Ca2BrF3 (Pn-3m)

This crystal was derived from CaF2 (Immm) by replacing 25% of the F by Br in an ordered pattern.

We optimised the atoms and lattice with plane-wave r2SCAN, keeping the symmetry. We then ran the hybrid HSE06 on the result. For comparison we relaxed it with PBEsol.

Computing times, on virtual CPUs of a shared AMD EPYC server
Method | k-points | One run
r2SCAN | 4×4×4 | 20 s on 1 CPU
PBEsol | 4×4×4 | 13 s on 1 CPU
r2SCAN+D3(BJ)-ATM | 4×4×4 | 12 s on 1 CPU
HSE06 | 3×3×3 | 39 s on 1 CPU
One run is the wall time to compute the 12-atom cell from scratch, at fixed geometry with those k-points, plus any analysis of its bands, orbitals and charges, which differs between methods. Semilocal runs correct the energies, forces and stresses of HSE06 for a coarse k-mesh, and a single run's time leaves them out.

A machine-learned potential finds that this structure, once disturbed, distorts and gains at least 254 meV per atom. The formation energy's elemental references include the Br2 molecule. The HSE06 k-mesh is coarse, which can put its gap about 0.05 eV off.

Property | r2SCAN | HSE06 | PBEsol
Band gap (eV) | 5.91 | 6.87 | 5.18
Formation energy (eV/atom) | −3.380 | n/a | −3.136
Volume per atom (Å³) | 18.47 | n/a | 18.15
Harmonic-mean electron mass (m_e) | 0.544 | 0.516 | 0.520
Mean electronic permittivity | 2.52 | n/a | 2.72

In r2SCAN the gap is direct in this ordered cell; the valence edge is mainly Br p and F p; the conduction edge is mainly Ca s.

At 0 K, r2SCAN finds it unstable, with imaginary vibration at the zone centre (down to 145i cm⁻¹).

The crystal is cubic (Pn-3m). Its primitive cell in extended XYZ format, in Å:
12
Lattice="-4.279 -4.279 0 -4.279 4.279 0 0 0 -6.0515" pbc="T T T"
Br -6.419 0 -4.539
Br -2.14 0 -1.513
F -4.279 -2.14 -1.513
F -4.279 2.14 -1.513
F -2.14 0 -4.539
F -4.279 -2.14 -4.539
F -6.419 0 -1.513
F -4.279 2.14 -4.539
Ca 0 0 0
Ca -2.14 2.14 -3.026
Ca -2.14 -2.14 -3.026
Ca -4.279 0 0

Ca has 2 Br at 2.62 and 6 F at 2.62 Å.